Computed properties of Nb2AgCl12 (P-1)

Nb2AgCl12 was built from Ta2AgF12 (P-1) by replacing F by Cl, then replacing Ta by Nb.

The geometry is from r2SCAN+D3(BJ) (our DFT code, 500 eV cutoff) under symmetry constraints. Values from the hybrid HSE06+D3(BJ) (our DFT code) and rVV10 (our DFT code) follow a separate relaxation.

Computing times, on virtual CPUs of a shared AMD EPYC server
Method | k-points | One run
r2SCAN+D3(BJ) (our DFT code) | 6×6×3 | 1.8 min on 2 CPUs
rVV10 (our DFT code) | 6×6×3 | 2.3 min on 1 CPU
r2SCAN+D3(BJ)-ATM (our DFT code) | 6×6×3 | 1.8 min on 1 CPU
HSE06+D3(BJ) (our DFT code) | 6×6×3 | 1.9 min on 8 CPUs
One run is the wall time to compute the 15-atom cell from scratch, at fixed geometry with those k-points, plus any analysis of its bands, orbitals and charges, which differs between methods.

HSE06+D3(BJ) (our DFT code): In tests on layered crystals, this functional made a layer's own lattice about 1% too small, and put the layers about 3% too close. HSE06+D3(BJ) tends to make a metal's bands too wide and its moments too large, so a GGA is often nearer to measurement. The density of states is a broadened average over interpolated bands, and can be 20% or more from the value at the Fermi level itself. A review of the runs doubts the density of states, as the average over energy may be far from the value at the Fermi level itself, and can even change the other way.

Formation energy (eV/atom): r2SCAN+D3(BJ) gives −1.327, HSE06+D3(BJ) gives −1.162, rVV10 gives −1.284
Volume per atom (Å³): r2SCAN+D3(BJ) gives 25.20, HSE06+D3(BJ) gives 24.85, rVV10 gives 25.21
Bulk modulus (GPa): rVV10 gives 19
Density of states within 0.4 eV of E_F (states/eV per atom): r2SCAN+D3(BJ) gives 0.20, HSE06+D3(BJ) gives 0.18, rVV10 gives 0.24

It has no band gap in r2SCAN+D3(BJ), and the states at the Fermi level are mainly Cl p and Ag d. It has none in HSE06+D3(BJ) either. Local-orbital LDA in the program SIESTA disagrees on the volume per atom, giving 22.41 Å³.

At 0 K, r2SCAN+D3(BJ) finds no imaginary vibration at the zone centre.

The crystal is triclinic (P-1). Its primitive cell in extended XYZ format, in Å:
15
Lattice="6.2222 -0.0658 0.1023 2.9334 5.8564 0.059 0.4343 2.8354 10.3317" pbc="T T T"
Cl 1.954 2.255 2.843
Cl 7.636 6.371 7.65
Cl 2.48 4.166 9.837
Cl 7.11 4.46 0.656
Cl 2.287 3.304 6.578
Cl 7.303 5.322 3.915
Cl 4.351 6.792 9.121
Cl 5.239 1.835 1.372
Cl 4.226 5.988 5.785
Cl 5.364 2.638 4.708
Cl 4.341 4.737 2.38
Cl 5.249 3.889 8.113
Ag 0 0 0
Nb 3.25 5.07 7.63
Nb 6.34 3.556 2.863